Crystal record: Sc6Co3IrSn2 (I4mm)

Sc6Co3IrSn2 was derived from Sc3Ir2Sn (P4/mmm) by replacing 75% of the Ir by Co in an ordered pattern.

Method
The geometry is from PBEsol (420 eV cutoff) under symmetry constraints. Values from the machine-learned potential SevenNet-0 and r2SCAN follow a separate relaxation.

Computing times, on virtual CPUs of a shared AMD EPYC server
Method | k-points | One run
PBEsol | 7×7×7 | 2.6 min on 1 CPU
r2SCAN | 7×7×7 | 78 s on 2 CPUs
SevenNet-0 | n/a | under 1 s on 1 CPU
PBEsol+DMFT (w2dynamics) | 8×8×8 | not given
One run is the wall time to compute the 12-atom cell from scratch, at fixed geometry with those k-points, plus any analysis of its bands, orbitals and charges, which differs between methods. DMFT's k-points and times are for primitive cells, which can have fewer atoms, and one run covers its bands and all the iterations of its loop.

The density of states is a broadened average over interpolated bands, and can be 20% or more from the value at the Fermi level itself. Bulk Sc6Co3IrSn2 was computed with parallel spins. At its relaxed geometry under PBEsol, the lower of two antiparallel starts ends within 15 meV per magnetic atom, so the true order is left open. A review of the runs doubts the density of states, spin moment per atom, formation energy, bulk modulus and volume per atom from r2SCAN, as this method may have relaxed the cell to another structure than the given one.

Structure
data_Sc6Co3IrSn2
_symmetry_space_group_name_H-M 'I4mm'
_symmetry_Int_Tables_number 107
_cell_length_a 4.368
_cell_length_b 4.368
_cell_length_c 21.907
_cell_angle_alpha 90
_cell_angle_beta 90
_cell_angle_gamma 90
loop_
_atom_site_label
_atom_site_fract_x
_atom_site_fract_y
_atom_site_fract_z
Sc1 0 0.5 0.002
Sc2 0 0.5 0.1432
Sc3 0 0.5 0.3549
Sn1 0 0 0.2492
Sn2 0 0 0.7485
Co1 0 0 0.0743
Co2 0 0 0.5739
Co3 0 0 0.4271
Ir1 0 0 0.9267

Properties
Formation energy (eV/atom): PBEsol gives −0.565, SevenNet-0 gives −0.619
Spin moment per atom (μB): PBEsol gives 0.05, r2SCAN gives 0.24
Volume per atom (Å³): PBEsol gives 17.42, SevenNet-0 gives 18.24
Bulk modulus (GPa): PBEsol gives 98, SevenNet-0 gives 106
Density of states within 0.4 eV of E_F (states/eV per atom): PBEsol gives 0.58, r2SCAN gives 0.35

It has no band gap in PBEsol, and the states at the Fermi level are mainly Sc d and Co d. The hybrid HSE06 in a DFT program has no result, as it relaxes the crystal to another structure. Dynamical mean-field theory (PBEsol+DMFT in w2dynamics; U = 7.3 eV and J = 0.88 eV on Co d) describes the paramagnet at 600 K. Such results depend on U and J. The paramagnet is a Fermi liquid. It has a mass enhancement of 1.3 and no large unscreened d moment.

Stability
At 0 K, PBEsol finds no imaginary vibration at the zone centre.